Crystal record: CaEu5Zn4Ga2 (I4/mmm)

This crystal was built from Ca3Zn2Ga (P4/mmm) by replacing 83.3% of the Ca by Eu in an ordered pattern.

We optimised the atoms and lattice with plane-wave PBEsol, keeping the symmetry. For comparison we relaxed it with the machine-learned potential PET-OMat-S and r2SCAN.

Computing times, on virtual CPUs of a shared Intel Xeon server
Method | k-points | One run
PBEsol | 7×7×7 | 2.6 min on 2 CPUs
r2SCAN | 7×7×7 | 2.9 min on 2 CPUs
PET-OMat-S | n/a | under 1 s on 1 CPU
One run is the wall time to compute the 12-atom cell from scratch, at fixed geometry with those k-points, plus any analysis of its bands, orbitals and charges, which differs between methods.

PBEsol: Without U the 4f levels lie too near the Fermi level. r2SCAN: Without U the 4f levels lie too near the Fermi level. The density of states is a broadened average over interpolated bands, and can be 20% or more from the value at the Fermi level itself. Bulk CaEu5Zn4Ga2 was computed with parallel spins. At its relaxed geometry under PBEsol, the lower of two antiparallel starts ends within 15 meV per magnetic atom, so the true order is left open.

The crystal is tetragonal (I4/mmm). Its primitive cell in extended XYZ format, in Å:
12
Lattice="-3.6513 0 -3.6513 3.6513 0 -3.6513 0 -10.8854 3.6513" pbc="T T T"
Ca 0 0 0
Eu 0 0 -3.651
Eu 0 -3.632 0
Eu 0 -3.644 -3.651
Eu 0 -7.242 0
Eu 0 -7.254 -3.651
Zn 1.826 -1.813 -1.826
Zn -1.826 -1.813 -1.826
Zn 1.826 -9.072 -1.826
Zn -1.826 -9.072 -1.826
Ga 1.826 -5.443 -1.826
Ga -1.826 -5.443 -1.826

Property | PBEsol | PET-OMat-S | r2SCAN
Formation energy (eV/atom) | −0.352 | −0.354 | n/a
Spin moment per atom (μB) | 2.92 | n/a | 2.96
Volume per atom (Å³) | 24.19 | 26.24 | 25.68
Bulk modulus (GPa) | 41 | 33 | 38
Density of states within 0.4 eV of E_F (states/eV per atom) | 2.41 | n/a | 1.93
Shear modulus (GPa) | 27 | 23 | 23

It has no band gap in PBEsol, and the states at the Fermi level are mainly Eu f and Eu d.

At 0 K, PBEsol finds no imaginary vibration at the zone centre.